Relaxed structures: CdGeI6

Biaxial strain was applied to a sheet of CdGeI6 in its plane. Positive strain is tensile. Only the atoms relaxed in the strained cells.

A sheet of CdGeI6, relaxed in PBEsol (GPAW):
8
Lattice="7.1041 0 0 -3.552 6.1523 0 0 0 16.3296" pbc="T T F"
I 1.103 1.922 6.528
I -2.439 4.236 6.528
I 1.336 6.147 6.528
Ge 0 0 8.165
Cd 0 4.102 8.165
I -1.103 1.922 9.802
I 2.439 4.236 9.802
I -1.336 6.147 9.802

A sheet of CdGeI6, relaxed in r2SCAN (VASP):
8
Lattice="7.2553 0 0 -3.6277 6.2833 0 0 0 16.3296" pbc="T T F"
I 1.094 1.949 6.525
I -2.487 4.362 6.525
I 1.393 6.256 6.525
Ge 0 0 8.165
Cd 0 4.189 8.165
I -1.094 1.949 9.805
I 2.487 4.362 9.805
I -1.393 6.256 9.805

A sheet of CdGeI6, relaxed in PBE (SIESTA):
8
Lattice="7.2817 0 0 -3.6408 6.3061 0 0 0 16.3296" pbc="T T F"
I 1.124 1.991 6.474
I -2.479 4.337 6.474
I 1.355 6.284 6.474
Ge 0 0 8.165
Cd 0 4.204 8.165
I -1.124 1.991 9.855
I 2.479 4.337 9.855
I -1.355 6.284 9.855

A sheet of CdGeI6, -0.8% biaxial strain in its plane, relaxed in PBEsol (GPAW):
8
Lattice="7.0468 0 0 -3.5234 6.1027 0 0 0 16.3296" pbc="T T F"
I 4.836 0.011 6.522
I 1.114 1.909 6.522
I 4.62 4.183 6.522
Ge 0 0 8.165
Cd 0 4.068 8.165
I 2.211 0.011 9.808
I 5.932 1.909 9.808
I 2.427 4.183 9.808

A sheet of CdGeI6, -0.8% biaxial strain in its plane, relaxed in PBE (SIESTA):
8
Lattice="7.2244 0 0 -3.6122 6.2565 0 0 0 16.3296" pbc="T T F"
I 1.135 1.979 6.466
I -2.466 4.284 6.466
I 1.331 6.25 6.466
Ge 0 0 8.165
Cd 0 4.171 8.165
I -1.135 1.979 9.863
I 2.466 4.284 9.863
I -1.331 6.25 9.863

A sheet of CdGeI6, +0.8% biaxial strain in its plane, relaxed in PBEsol (GPAW):
8
Lattice="7.1605 0 0 -3.5802 6.2011 0 0 0 16.3296" pbc="T T F"
I 1.092 1.935 6.533
I -2.45 4.288 6.533
I 1.358 6.179 6.533
Ge 0 0 8.165
Cd 0 4.134 8.165
I -1.092 1.935 9.796
I 2.45 4.288 9.796
I -1.358 6.179 9.796

A sheet of CdGeI6, +0.8% biaxial strain in its plane, relaxed in PBE (SIESTA):
8
Lattice="7.3409 0 0 -3.6705 6.3574 0 0 0 16.3296" pbc="T T F"
I 1.112 2.002 6.482
I -2.493 4.393 6.482
I 1.38 6.32 6.482
Ge 0 0 8.165
Cd 0 4.238 8.165
I -1.112 2.002 9.847
I 2.493 4.393 9.847
I -1.38 6.32 9.847

A sheet of CdGeI6, +1.6% biaxial strain in its plane, relaxed in PBEsol (GPAW):
8
Lattice="7.2173 0 0 -3.6086 6.2504 0 0 0 16.3296" pbc="T T F"
I 1.08 1.948 6.538
I -2.462 4.341 6.538
I 1.381 6.212 6.538
Ge 0 0 8.165
Cd 0 4.167 8.165
I -1.08 1.948 9.791
I 2.462 4.341 9.791
I -1.381 6.212 9.791

A sheet of CdGeI6, +1.6% biaxial strain in its plane, relaxed in r2SCAN (VASP):
8
Lattice="7.3705 0 0 -3.6853 6.3831 0 0 0 16.3296" pbc="T T F"
I 1.075 1.974 6.535
I -2.513 4.465 6.535
I 1.438 6.327 6.535
Ge 0 0 8.165
Cd 0 4.255 8.165
I -1.075 1.974 9.794
I 2.513 4.465 9.794
I -1.438 6.327 9.794

A sheet of CdGeI6, +1.6% biaxial strain in its plane, relaxed in PBE (SIESTA):
8
Lattice="7.3992 0 0 -3.6996 6.4079 0 0 0 16.3296" pbc="T T F"
I 1.102 2.015 6.489
I -2.505 4.446 6.489
I 1.404 6.355 6.489
Ge 0 0 8.165
Cd 0 4.272 8.165
I -1.102 2.015 9.841
I 2.505 4.446 9.841
I -1.404 6.355 9.841
